Relaxed structures: Ta2Nb2CN3

A uniaxial stress strained Ta2Nb2CN3 along [100]. Positive strain is tensile. Indices refer to the conventional cell of the ordered crystal (Cm). The atoms and the rest of the lattice relaxed, so that the only stress is the imposed one.

Ta2Nb2CN3 (Cm), relaxed in r2SCAN (VASP):
{"group": "Cm", "cell": {"a": 10.395, "b": 3.118, "c": 5.454, "beta": 99.39}, "sites": [["C", "2a", 0.4961, 0, 0.496], ["N", "2a", 0.2491, 0.5, 0.2352], ["N", "2a", 0.2585, 0, 0.7693], ["N", "2a", 0.4968, 0.5, 0.9995], ["Nb", "2a", 0.1189, 0.5, 0.8472], ["Nb", "2a", 0.1277, 0, 0.3957], ["Ta", "2a", 0.373, 0.5, 0.6128], ["Ta", "2a", 0.3799, 0, 0.1443]]}

Ta2Nb2CN3 (Cm), relaxed in PBE (VASP):
{"group": "Cm", "cell": {"a": 10.418, "b": 3.133, "c": 5.456, "beta": 99.67}, "sites": [["C", "2a", 0.4968, 0, 0.4969], ["N", "2a", 0.2489, 0.5, 0.2379], ["N", "2a", 0.2574, 0, 0.7654], ["N", "2a", 0.4975, 0.5, 0.9997], ["Nb", "2a", 0.1196, 0.5, 0.8514], ["Nb", "2a", 0.1262, 0, 0.394], ["Ta", "2a", 0.3743, 0.5, 0.6134], ["Ta", "2a", 0.3792, 0, 0.1413]]}

Ta2Nb2CN3 (Cm), -1.5% uniaxial strain along [100], relaxed in r2SCAN (VASP):
{"group": "Cm", "cell": {"a": 10.24, "b": 3.133, "c": 5.481, "beta": 99.25}, "sites": [["C", "2a", 0.4964, 0, 0.4963], ["N", "2a", 0.2492, 0.5, 0.2328], ["N", "2a", 0.258, 0, 0.7715], ["N", "2a", 0.497, 0.5, 0.9996], ["Nb", "2a", 0.1182, 0.5, 0.8457], ["Nb", "2a", 0.1295, 0, 0.3945], ["Ta", "2a", 0.3714, 0.5, 0.6132], ["Ta", "2a", 0.3804, 0, 0.1465]]}

Ta2Nb2CN3 (Cm), -1.5% uniaxial strain along [100], relaxed in PBE (VASP):
{"group": "Cm", "cell": {"a": 10.261, "b": 3.151, "c": 5.477, "beta": 99.52}, "sites": [["C", "2a", 0.4969, 0, 0.497], ["N", "2a", 0.249, 0.5, 0.2362], ["N", "2a", 0.2571, 0, 0.7672], ["N", "2a", 0.4977, 0.5, 0.9999], ["Nb", "2a", 0.1189, 0.5, 0.8504], ["Nb", "2a", 0.1274, 0, 0.3933], ["Ta", "2a", 0.3731, 0.5, 0.6136], ["Ta", "2a", 0.3798, 0, 0.1425]]}

Ta2Nb2CN3 (Cm), +1.5% uniaxial strain along [100], relaxed in r2SCAN (VASP):
{"group": "Cm", "cell": {"a": 10.551, "b": 3.103, "c": 5.427, "beta": 99.62}, "sites": [["C", "2a", 0.0043, 0.5, 0.5043], ["N", "2a", 0.0032, 0, 0.0006], ["N", "2a", 0.2409, 0.5, 0.2337], ["N", "2a", 0.2509, 0, 0.7617], ["Nb", "2a", 0.3743, 0.5, 0.6032], ["Nb", "2a", 0.3802, 0, 0.1512], ["Ta", "2a", 0.121, 0.5, 0.8583], ["Ta", "2a", 0.1251, 0, 0.3872]]}

Ta2Nb2CN3 (Cm), +1.5% uniaxial strain along [100], relaxed in PBE (VASP):
{"group": "Cm", "cell": {"a": 10.574, "b": 3.116, "c": 5.435, "beta": 99.88}, "sites": [["C", "2a", 0.0033, 0.5, 0.5031], ["N", "2a", 0.0026, 0, 0.0003], ["N", "2a", 0.2422, 0.5, 0.2367], ["N", "2a", 0.2511, 0, 0.7601], ["Nb", "2a", 0.3752, 0.5, 0.6054], ["Nb", "2a", 0.3796, 0, 0.1474], ["Ta", "2a", 0.1215, 0.5, 0.8602], ["Ta", "2a", 0.1245, 0, 0.3867]]}

Ta2Nb2CN3 (Cm), +3% uniaxial strain along [100], relaxed in r2SCAN (VASP):
{"group": "Cm", "cell": {"a": 10.707, "b": 3.09, "c": 5.403, "beta": 100.01}, "sites": [["C", "2a", 0.0047, 0.5, 0.5044], ["N", "2a", 0.0033, 0, 0.0005], ["N", "2a", 0.2403, 0.5, 0.2375], ["N", "2a", 0.2509, 0, 0.7581], ["Nb", "2a", 0.3768, 0.5, 0.6021], ["Nb", "2a", 0.3789, 0, 0.149], ["Ta", "2a", 0.1221, 0.5, 0.8612], ["Ta", "2a", 0.1229, 0, 0.3872]]}

Ta2Nb2CN3 (Cm), +3% uniaxial strain along [100], relaxed in PBE (VASP):
{"group": "Cm", "cell": {"a": 10.73, "b": 3.1, "c": 5.415, "beta": 100.21}, "sites": [["C", "2a", 0.0036, 0.5, 0.503], ["N", "2a", 0.0026, 0, 0.0003], ["N", "2a", 0.2418, 0.5, 0.2398], ["N", "2a", 0.2511, 0, 0.7573], ["Nb", "2a", 0.3772, 0.5, 0.6049], ["Nb", "2a", 0.3784, 0, 0.1454], ["Ta", "2a", 0.1224, 0.5, 0.8626], ["Ta", "2a", 0.1229, 0, 0.3867]]}

Ta2Nb2CN3 (Cm), +3% uniaxial strain along [100], other dimensions held, relaxed in r2SCAN (VASP):
{"group": "Cm", "cell": {"a": 10.707, "b": 3.118, "c": 5.457, "beta": 99.69}, "sites": [["C", "2a", 0.0051, 0.5, 0.5051], ["N", "2a", 0.0036, 0, 0.0008], ["N", "2a", 0.2405, 0.5, 0.2353], ["N", "2a", 0.25, 0, 0.7592], ["Nb", "2a", 0.3756, 0.5, 0.6009], ["Nb", "2a", 0.3801, 0, 0.152], ["Ta", "2a", 0.1212, 0.5, 0.8595], ["Ta", "2a", 0.1239, 0, 0.3871]]}

Ta2Nb2CN3 (Cm), +3% uniaxial strain along [100], other dimensions held, relaxed in PBE (VASP):
{"group": "Cm", "cell": {"a": 10.73, "b": 3.133, "c": 5.461, "beta": 99.95}, "sites": [["C", "2a", 0.0039, 0.5, 0.5034], ["N", "2a", 0.0028, 0, 0.0004], ["N", "2a", 0.2419, 0.5, 0.2383], ["N", "2a", 0.2503, 0, 0.7582], ["Nb", "2a", 0.3766, 0.5, 0.6038], ["Nb", "2a", 0.3794, 0, 0.1478], ["Ta", "2a", 0.1216, 0.5, 0.8612], ["Ta", "2a", 0.1235, 0, 0.3869]]}
